Crystal record: ScInSe3 (P21/m)

ScInSe3 was modelled from ScBiSe3 (P21/m) by replacing Bi by In.

We optimised the atoms and lattice with plane-wave PBEsol in our DFT code, keeping the symmetry. We then ran the hybrid HSE06 (VASP), MGGAC (VASP) and the hybrid HSE12 (VASP) on the result.

Computing times, on virtual CPUs of a shared Intel Xeon server
Method | k-points | One run
PBEsol (our DFT code) | 4×7×3 | 78 s on 1 CPU
MGGAC (VASP) | 4×7×3 | not given
HSE12 (VASP) | 2×4×2 | not given
HSE06 (VASP) | 2×4×2 | not given
One run is the wall time to compute the 10-atom cell from scratch, at fixed geometry with those k-points, plus any analysis of its bands, orbitals and charges, which differs between methods.

MGGAC is a meta-GGA whose exchange comes from a model hole and depends on the kinetic energy density alone. HSE12 is a refit of the screened hybrid HSE06, with more exact exchange.

The crystal is monoclinic (P21/m). Its primitive cell in POSCAR format:
ScInSe3
1.0
6.531 0 0.0427
0 3.9368 0
-2.4141 0 9.4916
Sc Se In
2 6 2
Direct
0.2583 0.75 0.5094
0.7417 0.25 0.4906
0.5241 0.75 0.3357
0.4759 0.25 0.6643
0.7469 0.75 0.0207
0.2531 0.25 0.9793
0.9584 0.75 0.6535
0.0416 0.25 0.3465
0.1612 0.75 0.1347
0.8388 0.25 0.8653

Sc has 6 Se at 2.68 to 2.71 Å; In has 4 Se at 2.64 to 2.69 Å.

Property | Method and value
Band gap (eV) | PBEsol gives 0.98, HSE06 gives 1.81, MGGAC gives 1.62, HSE12 gives 2.08
Formation energy (eV/atom) | PBEsol gives −1.089
Volume per atom (Å³) | PBEsol gives 24.45
Bulk modulus (GPa) | PBEsol gives 38
Harmonic-mean hole mass (m_e) | PBEsol gives 0.39, MGGAC gives 0.58
Shear modulus (GPa) | PBEsol gives 14

In PBEsol the gap is nearly direct; the valence edge is mainly Se p; the conduction edge is mainly Sc d and Se p. r2SCAN in our DFT code has no result, as its relaxation didn't settle in 14 steps. The hybrid HSE06 in our DFT code has no result, as its relaxation didn't settle in 14 steps.

At 0 K, PBEsol finds a vibration that is very soft or unstable.